Relaxed structures: Ir2NiCu2Al5

In Ir2NiCu2Al5, one Al atom in 20 (next to 6 Al, 6 Cu and 2 Ni) was replaced by Si or Cd. All runs used one cell of 40 atoms, in which the atoms and the lattice relaxed.

Si substituting for Al (next to 6 Al, 6 Cu and 2 Ni) in Ir2NiCu2Al5 (Amm2), 1 in 20, relaxed in r2SCAN:
40
Lattice="5.9128 4.181 0 5.9119 -4.1798 0 -2.9564 -2.0905 -10.4423" pbc="T T T"
Ir 1.479 -4.18 -10.41
Ir 4.432 -4.181 -10.41
Al 2.964 -2.09 -10.432
Al 5.912 -2.09 -10.429
Al 8.86 -2.089 -10.432
Ir 1.478 0 -10.397
Ir 4.434 0.001 -10.397
Al 2.956 -4.18 -8.315
Cu -1.471 -2.091 -8.312
Cu 1.471 -2.089 -8.312
Al -0.004 -0.021 -8.336
Al 2.956 0 -8.31
Al 5.916 0.022 -8.336
Cu 4.459 -2.089 -8.21
Cu 7.366 -2.091 -8.21
Cu 4.463 -4.124 -6.26
Cu 4.467 -0.056 -6.26
Cu 7.361 -0.055 -6.26
Cu 1.445 0.057 -6.26
Al 0 -2.09 -6.204
Al 2.891 -2.089 -6.204
Si 5.912 -2.09 -6.175
Al 3.022 2.09 -6.204
Ni 4.471 -2.09 -4.329
Ni 7.353 -2.089 -4.329
Ni 1.468 -2.091 -4.212
Al -0.003 -0.022 -4.187
Al 2.956 0 -4.21
Al 5.916 0.022 -4.187
Al 8.868 0.001 -4.207
Ni 4.445 2.092 -4.212
Al 2.967 -2.09 -2.186
Al 5.912 -2.09 -2.189
Al 8.857 -2.09 -2.186
Al 5.913 2.091 -2.156
Ir 1.478 0 -2.128
Ir 4.435 0.001 -2.128
Ir 7.393 0.001 -2.118
Ir 10.344 0.001 -2.118
Al 2.956 0 -0.014

Si substituting for Al (next to 6 Al, 6 Cu and 2 Ni) in Ir2NiCu2Al5 (Amm2), 1 in 20, relaxed in PBEsol:
40
Lattice="5.9005 4.1833 0 5.8996 -4.1819 0 -2.9503 -2.0916 -10.4294" pbc="T T T"
Ir 1.476 -4.182 -10.399
Ir 4.423 -4.183 -10.399
Al 2.958 -2.091 -10.417
Al 5.9 -2.091 -10.41
Al 8.842 -2.09 -10.417
Ir 1.475 0 -10.385
Ir 4.425 0.001 -10.385
Al 2.95 -4.182 -8.303
Cu -1.467 -2.093 -8.308
Cu 1.467 -2.09 -8.308
Al -0.005 -0.021 -8.322
Al 2.95 0 -8.297
Al 5.905 0.022 -8.322
Cu 4.446 -2.089 -8.203
Cu 7.354 -2.092 -8.203
Cu 4.454 -4.122 -6.251
Cu 4.459 -0.061 -6.251
Cu 7.346 -0.06 -6.251
Cu 1.441 0.061 -6.251
Al 0 -2.091 -6.199
Al 2.881 -2.09 -6.199
Si 5.9 -2.091 -6.172
Al 3.019 2.09 -6.199
Ni 4.459 -2.091 -4.321
Ni 7.341 -2.09 -4.321
Ni 1.464 -2.092 -4.205
Al -0.004 -0.023 -4.184
Al 2.95 0 -4.207
Al 5.904 0.023 -4.184
Al 8.85 0.001 -4.203
Ni 4.436 2.092 -4.205
Al 2.961 -2.091 -2.184
Al 5.9 -2.091 -2.189
Al 8.839 -2.091 -2.184
Al 5.9 2.092 -2.152
Ir 1.475 0 -2.124
Ir 4.426 0.001 -2.124
Ir 7.378 0.001 -2.113
Ir 10.322 0.001 -2.113
Al 2.95 0 -0.013

Cd substituting for Al (next to 6 Al, 6 Cu and 2 Ni) in Ir2NiCu2Al5 (Amm2), 1 in 20, relaxed in r2SCAN:
40
Lattice="5.9111 4.199 0 5.9115 -4.1996 0 -2.9555 -2.0995 -10.5187" pbc="T T T"
Ir 1.476 -4.201 -10.488
Ir 4.436 -4.198 -10.488
Al 0 -2.1 -10.501
Ir 1.478 0.002 -10.5
Ir 4.433 -0.002 -10.5
Cu 4.381 -2.099 -8.467
Cu 7.442 -2.101 -8.467
Al 2.956 -4.199 -8.405
Al 0.003 -0.015 -8.391
Al 2.956 0 -8.409
Al 5.909 0.015 -8.391
Cu -1.518 -2.099 -8.326
Cu 1.518 -2.1 -8.326
Cu 4.372 -4.295 -6.308
Cd 5.911 -2.1 -6.301
Cu 1.542 -0.096 -6.309
Cu 4.37 0.096 -6.309
Cu 7.451 0.095 -6.308
Al 0 -2.1 -6.248
Al 3.014 -2.1 -6.228
Al 8.809 -2.1 -6.228
Ni 1.486 -2.1 -4.271
Ni 4.426 2.099 -4.271
Al 5.915 -4.193 -4.228
Al 2.956 0 -4.211
Al 5.908 -0.007 -4.228
Al 8.867 0 -4.213
Ni 4.379 -2.098 -4.137
Ni 7.444 -2.101 -4.137
Al 2.941 -2.1 -2.17
Al 5.911 -2.1 -2.171
Al 2.97 2.1 -2.17
Al 5.911 2.099 -2.202
Ir 1.479 -0.001 -2.127
Ir 4.433 0.001 -2.127
Ir 7.385 0.001 -2.138
Ir 10.349 -0.002 -2.138
Al 0.014 0 -0.018
Al 5.897 0 -0.018
Al 8.867 0 -0.019

Cd substituting for Al (next to 6 Al, 6 Cu and 2 Ni) in Ir2NiCu2Al5 (Amm2), 1 in 20, relaxed in PBEsol:
40
Lattice="5.9059 4.1929 0 5.9065 -4.1938 0 -2.953 -2.0965 -10.5008" pbc="T T T"
Ir 1.474 -4.196 -10.467
Ir 4.433 -4.191 -10.467
Al 0 -2.097 -10.478
Ir 1.476 0.003 -10.482
Ir 4.43 -0.003 -10.482
Cu 4.377 -2.096 -8.46
Cu 7.435 -2.098 -8.46
Al 2.953 -4.194 -8.389
Al 0.004 -0.015 -8.369
Al 2.953 0 -8.394
Al 5.903 0.014 -8.369
Cu -1.523 -2.096 -8.308
Cu 1.523 -2.097 -8.308
Cu 4.364 -4.297 -6.297
Cd 5.906 -2.097 -6.295
Cu 1.546 -0.104 -6.298
Cu 4.361 0.104 -6.298
Cu 7.449 0.103 -6.297
Al 0 -2.097 -6.238
Al 3.027 -2.098 -6.217
Al 8.786 -2.097 -6.217
Ni 1.488 -2.097 -4.27
Ni 4.418 2.096 -4.27
Al 5.911 -4.184 -4.227
Al 2.953 0 -4.203
Al 5.902 -0.01 -4.227
Al 8.859 -0.001 -4.206
Ni 4.381 -2.095 -4.127
Ni 7.432 -2.099 -4.127
Al 2.938 -2.097 -2.167
Al 5.906 -2.097 -2.163
Al 2.968 2.097 -2.167
Al 5.906 2.096 -2.204
Ir 1.477 -0.001 -2.122
Ir 4.429 0.001 -2.122
Ir 7.377 0.001 -2.135
Ir 10.341 -0.002 -2.135
Al 0.015 0 -0.016
Al 5.891 0 -0.016
Al 8.859 -0.001 -0.021
